Relaxed structures: AgZnTe2

The outermost plane of Te on both faces of a (110) film of AgZnTe2 was replaced by S or Se. The film has 16 atoms in its cell. They relaxed, at the in-plane lattice that an earlier step gave it.

A (110) film of AgZnTe2, about 9 Å thick, relaxed in PBEsol (VASP):
16
Lattice="7.4438 -0.018 0 -2.285 7.0844 0 0 0 19.6763" pbc="T T F"
Te -1.1 6.467 6.239
Te 4.185 2.654 6.541
Zn 3.389 0.314 7.193
Ag -1.061 4.05 7.363
Zn 5.107 6.799 8.49
Ag 2.584 3.216 8.603
Te 2.618 5.981 8.727
Te 0.046 2.335 9.036
Te -1.096 5.877 10.64
Te 3.761 2.439 10.949
Ag 1.442 6.758 11.073
Zn 6.25 3.257 11.187
Ag 0.082 0.508 12.313
Zn 2.247 3.856 12.484
Te 3.043 6.196 13.135
Te 0.043 2.924 13.437

A (110) film of AgZnTe2, about 9 Å thick, with S for the outermost Te, relaxed in PBEsol (VASP):
16
Lattice="7.4438 -0.018 0 -2.285 7.0844 0 0 0 20.1953" pbc="T T F"
Te 4.125 2.308 6.583
S -0.993 6.359 7.198
Ag 5.882 4.044 7.454
Zn 3.305 0.136 7.672
Ag 2.781 3.245 8.727
Te 0.114 2.647 9.011
Zn -2.224 7.079 8.982
Te 2.781 5.998 9.105
Te 3.924 2.456 11.09
Zn -1.081 3.537 11.213
Te -1.028 6.189 11.185
Ag 1.639 6.787 11.469
Zn 2.162 3.679 12.523
Ag 7.024 0.502 12.741
S 0.149 2.817 12.997
Te 2.982 5.851 13.612

A (110) film of AgZnTe2, about 9 Å thick, with Se for the outermost Te, relaxed in PBEsol (VASP):
16
Lattice="7.4438 -0.018 0 -2.285 7.0844 0 0 0 20.1953" pbc="T T F"
Te 4.127 2.274 6.516
Se -1.04 6.403 7.067
Ag 5.853 3.993 7.428
Zn 3.375 0.135 7.678
Ag 2.8 3.232 8.665
Zn 0.029 0.036 9.015
Te 0.124 2.683 9.012
Te 2.787 5.978 9.149
Te 3.929 2.435 11.046
Zn -1.113 3.578 11.181
Te -1.019 6.225 11.184
Ag 1.657 6.774 11.53
Zn 2.233 3.677 12.517
Ag 6.996 0.451 12.767
Se 0.103 2.861 13.128
Te 2.985 5.816 13.679
